Tetragonal ZnNiN from first principles

This crystal was built from MgNiN (P4/mmm) by replacing Mg by Zn.

Method
We optimised the atoms and lattice with plane-wave PBEsol in VASP, keeping the symmetry. For comparison we relaxed it with the machine-learned potential MACE-MPA-0.

Computing times, on virtual CPUs of a shared AMD EPYC server
Method | k-points | One run
PBEsol (VASP) | 12×12×11 | not given
r2SCAN (VASP) | 12×12×11 | not given
RPA@r2SCAN (VASP) | n/a | not given
MACE-MPA-0 | n/a | under 1 s on 1 CPU
PBEsol+DMFT (w2dynamics) | 22×22×18 | 8.7 min on 8 CPUs
One run is the wall time to compute the 3-atom cell from scratch, at fixed geometry with those k-points, plus any analysis of its bands, orbitals and charges, which differs between methods. The RPA's time for a cell covers about twenty starts of its program, on the primitive cell and several k-meshes, which count as one run. DMFT's k-points and times are for primitive cells, which can have fewer atoms, and one run covers its bands and all the iterations of its loop.

A machine-learned potential finds that this structure, once disturbed, distorts and gains at least 11 meV per atom. The properties listed below are for a state with no moment on Ni. The Fermi velocity is from interpolated bands, which at times puts it 10 to 20% too low. The density of states is a broadened average over interpolated bands, and can be 20% or more from the value at the Fermi level itself. A review of the runs doubts the density of states, as the average over energy may be far from the value at the Fermi level itself, and can even change the other way.

Properties
Property | Method and value
Formation energy (eV/atom) | PBEsol gives 0.155, MACE-MPA-0 gives 0.236
Volume per atom (Å³) | PBEsol gives 10.82, MACE-MPA-0 gives 11.42
Bulk modulus (GPa) | PBEsol gives 168
Density of states at E_F (states/eV per atom) | PBEsol gives 0.75
Shear modulus (GPa) | PBEsol gives 45
Debye temperature from elasticity (K) | PBEsol gives 385
Highest phonon at Γ (cm⁻¹) | PBEsol gives 822, MACE-MPA-0 gives 785
Mean Fermi velocity (10⁵ m/s) | PBEsol gives 2.9

It has no band gap in PBEsol, and the states at the Fermi level are mainly Ni d. Local-orbital vdW-DF2 in the program SIESTA disagrees on the bulk modulus, giving 119 GPa. The hybrid HSE06 in the program VASP has no result, as it failed a test of convergence. Dynamical mean-field theory (PBEsol+DMFT in w2dynamics; U = 8.9 eV and J = 0.93 eV on Ni d; a static U of 6 eV on N p) describes the paramagnet at 600 K. Such results depend on U and J, and some true Mott insulators stay metals. The paramagnet is a Fermi liquid. It has a mass enhancement of 1.6 and no large unscreened d moment.

Stability
At 0 K, PBEsol finds no imaginary vibration at the zone centre, though MACE-MPA-0 finds it unstable, with imaginary vibration at the zone centre (down to 72i cm⁻¹). In PBEsol it is unstable against its elements. The RPA's numerical error is about 5 meV per atom in a crystal with a clear gap and 15 in one without, or at times three times that, so it doesn't resolve smaller differences. Its formation energies count from magnetic elements whose own energies can be 0.1 to 0.2 eV per atom off. In RPA@r2SCAN (VASP), at the PBEsol geometry and so with some strain energy, this crystal's formation energy from the elements is 0.221 eV/atom.

Structure
The crystal is tetragonal (P4/mmm). Its primitive cell in extended XYZ format, in Å:
3
Lattice="3.0082 0 0 0 3.0082 0 0 0 3.5883" pbc="T T T"
N 1.504 1.504 0
Zn 0 0 0
Ni 1.504 1.504 1.794